Relaxed structures: Al4C3

One point defect at a time was put into Al4C3: C vacancy (5-fold site); Al vacancy (site 2 of 2); C interstitial. The perfect cell has 28 atoms. Its lattice was held, and the atoms relaxed.

A neutral C vacancy (5-fold site) in Al4C3 (R-3m), 28-atom cell, relaxed in LDA:
{"group": "R3m", "cell": {"a": 6.624, "c": 24.772}, "sites": [["Al", "3a", 0, 0, 0.2116], ["Al", "3a", 0, 0, 0.3803], ["Al", "3a", 0, 0, 0.629], ["Al", "3a", 0, 0, 0.7926], ["Al", "9b", 0.0014, 0.5007, 0.3691], ["Al", "9b", 0.0124, 0.5062, 0.7942], ["Al", "9b", 0.1676, 0.3353, 0.5386], ["Al", "9b", 0.1705, 0.3409, 0.9636], ["C", "3a", 0, 0, 0.498], ["C", "3a", 0, 0, 0.7155], ["C", "9b", 0.0007, 0.5003, 0.2827], ["C", "9b", 0.0016, 0.5008, 0.7159], ["C", "9b", 0.0025, 0.5012, 0.4992]]}

A neutral Al vacancy (site 2 of 2) in Al4C3 (R-3m), 28-atom cell, spin-polarized, relaxed in LDA:
{"group": "R3m", "cell": {"a": 6.624, "c": 24.772}, "sites": [["Al", "3a", 0, 0, 0.3819], ["Al", "3a", 0, 0, 0.6273], ["Al", "3a", 0, 0, 0.7904], ["Al", "9b", 0.0273, 0.5136, 0.7993], ["Al", "9b", 0.1668, 0.3336, 0.7025], ["Al", "9b", 0.1679, 0.3358, 0.9616], ["Al", "9b", 0.1706, 0.3413, 0.5366], ["C", "3a", 0, 0, 0.2911], ["C", "3a", 0, 0, 0.5], ["C", "3a", 0, 0, 0.7124], ["C", "9b", 0.0038, 0.5019, 0.7186], ["C", "9b", 0.0197, 0.5098, 0.496], ["C", "9b", 0.1679, 0.3358, 0.6154]]}

A neutral C interstitial in Al4C3 (R-3m), 28-atom cell, relaxed in LDA:
{"group": "C2/m", "cell": {"a": 11.473, "b": 6.624, "c": 9.1, "beta": 114.85}, "sites": [["Al", "4i", 0.1202, 0, 0.8762], ["Al", "4i", 0.1376, 0.5, 0.8983], ["Al", "4i", 0.2055, 0.5, 0.624], ["Al", "4i", 0.2103, 0, 0.6114], ["Al", "8j", 0.0495, 0.2675, 0.3692], ["Al", "8j", 0.1209, 0.2526, 0.1073], ["C", "2d", 0, 0.5, 0.5], ["C", "4f", 0.25, 0.25, 0.5], ["C", "4i", 0.0189, 0, 0.4365], ["C", "4i", 0.2137, 0, 0.1478], ["C", "4i", 0.2238, 0.5, 0.1587], ["C", "8j", 0.0352, 0.2585, 0.8589]]}
